Ga2TeSe (P4/mbm)

Ga2TeSe was built from Ga2TeSe (Fmmm; itself made from InTe by substitution) by rearranging the Se and Te atoms into a pattern of space group P4/mbm.

The geometry is from PBE (GPAW, 450 eV cutoff) under symmetry constraints. Values from the machine-learned potential PET-MAD-S 1.6 follow a separate relaxation.

Computing times, on virtual CPUs of a shared server
Method | k-points | One run
PBE (GPAW) | 4×3×3 | 82 s on 2 CPUs
PET-MAD-S 1.6 | n/a | under 1 s on 1 CPU
One run is the wall time to compute the 16-atom cell from scratch, at fixed geometry with those k-points, plus any analysis of its bands, orbitals and charges, which differs between methods.

A machine-learned potential finds that this structure, once disturbed, distorts and gains at least 13 meV per atom. Spin-orbit coupling is left out of the properties listed below, though the crystal holds Te. In PBE, the conduction edge lies off the points of symmetry and was only roughly located, which at times puts the electron mass 10% or more off. In PBE, the valence edge lies off the points of symmetry and was only roughly located, which at times puts the hole mass 10% or more off.

Property | PBE | PET-MAD-S 1.6
Band gap (eV) | 0.33 | n/a
Formation energy (eV/atom) | −0.340 | −0.363
Volume per atom (Å³) | 26.29 | 26.56
Harmonic-mean electron mass (m_e) | 0.305 | n/a
Harmonic-mean hole mass (m_e) | 0.38 | n/a

In PBE the valence edge is mainly Ga s and Se p; the conduction edge is mainly Ga p.

At 0 K, PET-MAD-S 1.6 finds it unstable, with imaginary vibration at the zone centre (down to 50i cm⁻¹).

data_Ga2TeSe
_symmetry_space_group_name_H-M 'P4/mbm'
_symmetry_Int_Tables_number 127
_cell_length_a 8.023
_cell_length_b 8.023
_cell_length_c 6.536
_cell_angle_alpha 90
_cell_angle_beta 90
_cell_angle_gamma 90
loop_
_atom_site_label
_atom_site_fract_x
_atom_site_fract_y
_atom_site_fract_z
Ga1 0 0 0.2679
Ga2 0 0.5 0.2586
Se1 0.3323 0.1677 0.5
Te1 0.1823 0.3177 0